Crystal record: Ca3La3Al2GaSi3 (C2)

Ca3La3Al2GaSi3 was built from CaLaGaSi (Amm2) by replacing 66.7% of the Ga by Al in an ordered pattern.

Method
Our DFT code relaxed the cell in r2SCAN, with our DFT code's soft PAW datasets, plane waves to 500 eV, Gaussian smearing of 0.1 eV. A copy was also relaxed with the hybrid HSE06 (our DFT code) and PBEsol (our DFT code).

Computing times, on virtual CPUs of a shared AMD EPYC server
Method | k-points | One run
r2SCAN (our DFT code) | 5×5×5 | 2.6 min on 1 CPU
PBEsol (our DFT code) | 5×5×5 | 92 s on 1 CPU
TASK (VASP) | 5×5×5 | not given
HSE06 (our DFT code) | 5×5×5 | 1.8 min on 6 CPUs
One run is the wall time to compute the 12-atom cell from scratch, at fixed geometry with those k-points, plus any analysis of its bands, orbitals and charges, which differs between methods.

HSE06 tends to make a metal's bands too wide and its moments too large, so a GGA is often nearer to measurement. The density of states is a broadened average over interpolated bands, and can be 20% or more from the value at the Fermi level itself.

Structure
data_Ca3La3Al2GaSi3
_symmetry_space_group_name_H-M 'C2'
_symmetry_Int_Tables_number 5
_cell_length_a 9.417
_cell_length_b 11.284
_cell_length_c 6.16
_cell_angle_alpha 90
_cell_angle_beta 102.75
_cell_angle_gamma 90
loop_
_atom_site_label
_atom_site_fract_x
_atom_site_fract_y
_atom_site_fract_z
Si1 0 0.2916 0
Si2 0.333 0.2937 0.6657
Ca1 0 0.0001 0
Ca2 0.3304 0.0009 0.6652
Al1 0.1651 0.4284 0.8325
Ga1 0 0.9319 0.5
La1 0.3353 0.2242 0.1679
La2 0 0.2203 0.5

Stability
At 0 K, r2SCAN finds no imaginary vibration at the zone centre.

Properties
Formation energy (eV/atom): r2SCAN gives −0.617, HSE06 gives −0.608, PBEsol gives −0.556
Volume per atom (Å³): r2SCAN gives 26.60, HSE06 gives 26.55, PBEsol gives 25.59
Bulk modulus (GPa): PBEsol gives 55
Density of states within 0.4 eV of E_F (states/eV per atom): r2SCAN gives 0.50, HSE06 gives 0.40, PBEsol gives 0.60
Shear modulus (GPa): PBEsol gives 34
Debye temperature from elasticity (K): PBEsol gives 325

It has no band gap in r2SCAN. It has none in HSE06 either. MS2 in the program GPAW has no result, as it didn't converge within the allowed steps.